Relaxed structures: In5PAs4

In In5PAs4, every P atom was replaced by N or Sb. Each began in the structure of In5PAs4, and the atoms and the lattice relaxed within its symmetry.

In5PAs4 (I4/mmm), relaxed in PBEsol (VASP):
{"group": "I4/mmm", "cell": {"a": 3.965, "c": 28.154}, "sites": [["As", "4e", 0, 0, 0.1989], ["As", "4e", 0, 0, 0.4002], ["In", "2b", 0, 0, 0.5], ["In", "4e", 0, 0, 0.0969], ["In", "4e", 0, 0, 0.2995], ["P", "2a", 0, 0, 0]]}

In5PAs4 (I4/mmm), relaxed in r2SCAN-L (VASP):
{"group": "I4/mmm", "cell": {"a": 4.005, "c": 28.44}, "sites": [["As", "4e", 0, 0, 0.199], ["As", "4e", 0, 0, 0.4005], ["In", "2b", 0, 0, 0.5], ["In", "4e", 0, 0, 0.0968], ["In", "4e", 0, 0, 0.2997], ["P", "2a", 0, 0, 0]]}

In5PAs4 (I4/mmm), relaxed in LDA (SIESTA):
{"group": "I4/mmm", "cell": {"a": 3.951, "c": 28.016}, "sites": [["As", "4e", 0, 0, 0.199], ["As", "4e", 0, 0, 0.4002], ["In", "2b", 0, 0, 0.5], ["In", "4e", 0, 0, 0.0971], ["In", "4e", 0, 0, 0.2996], ["P", "2a", 0, 0, 0]]}

In5NAs4 (I4/mmm), unstable to distortion according to a learned potential, relaxed in PBEsol (VASP):
{"group": "I4/mmm", "cell": {"a": 3.895, "c": 27.468}, "sites": [["As", "4e", 0, 0, 0.1924], ["As", "4e", 0, 0, 0.4029], ["In", "2b", 0, 0, 0.5], ["In", "4e", 0, 0, 0.0798], ["In", "4e", 0, 0, 0.2954], ["N", "2a", 0, 0, 0]]}

In5NAs4 (I4/mmm), unstable to distortion according to a learned potential, relaxed in r2SCAN-L (VASP):
{"group": "I4/mmm", "cell": {"a": 3.938, "c": 27.793}, "sites": [["As", "4e", 0, 0, 0.1942], ["As", "4e", 0, 0, 0.4043], ["In", "2b", 0, 0, 0.5], ["In", "4e", 0, 0, 0.0793], ["In", "4e", 0, 0, 0.2962], ["N", "2a", 0, 0, 0]]}

In5NAs4 (I4/mmm), unstable to distortion according to a learned potential, relaxed in LDA (SIESTA):
{"group": "I4/mmm", "cell": {"a": 3.883, "c": 27.292}, "sites": [["As", "4e", 0, 0, 0.1935], ["As", "4e", 0, 0, 0.4025], ["In", "2b", 0, 0, 0.5], ["In", "4e", 0, 0, 0.0807], ["In", "4e", 0, 0, 0.2965], ["N", "2a", 0, 0, 0]]}

In5SbAs4 (I4/mmm), relaxed in PBEsol (VASP):
{"group": "I4/mmm", "cell": {"a": 4.057, "c": 28.683}, "sites": [["As", "4e", 0, 0, 0.202], ["As", "4e", 0, 0, 0.3986], ["In", "2b", 0, 0, 0.5], ["In", "4e", 0, 0, 0.105], ["In", "4e", 0, 0, 0.3005], ["Sb", "2a", 0, 0, 0]]}

In5SbAs4 (I4/mmm), relaxed in r2SCAN-L (VASP):
{"group": "I4/mmm", "cell": {"a": 4.097, "c": 29.0}, "sites": [["As", "4e", 0, 0, 0.202], ["As", "4e", 0, 0, 0.3978], ["In", "2b", 0, 0, 0.5], ["In", "4e", 0, 0, 0.1052], ["In", "4e", 0, 0, 0.3], ["Sb", "2a", 0, 0, 0]]}

In5SbAs4 (I4/mmm), relaxed in LDA (SIESTA):
{"group": "I4/mmm", "cell": {"a": 4.04, "c": 28.528}, "sites": [["As", "4e", 0, 0, 0.2019], ["As", "4e", 0, 0, 0.3986], ["In", "2b", 0, 0, 0.5], ["In", "4e", 0, 0, 0.1048], ["In", "4e", 0, 0, 0.3003], ["Sb", "2a", 0, 0, 0]]}
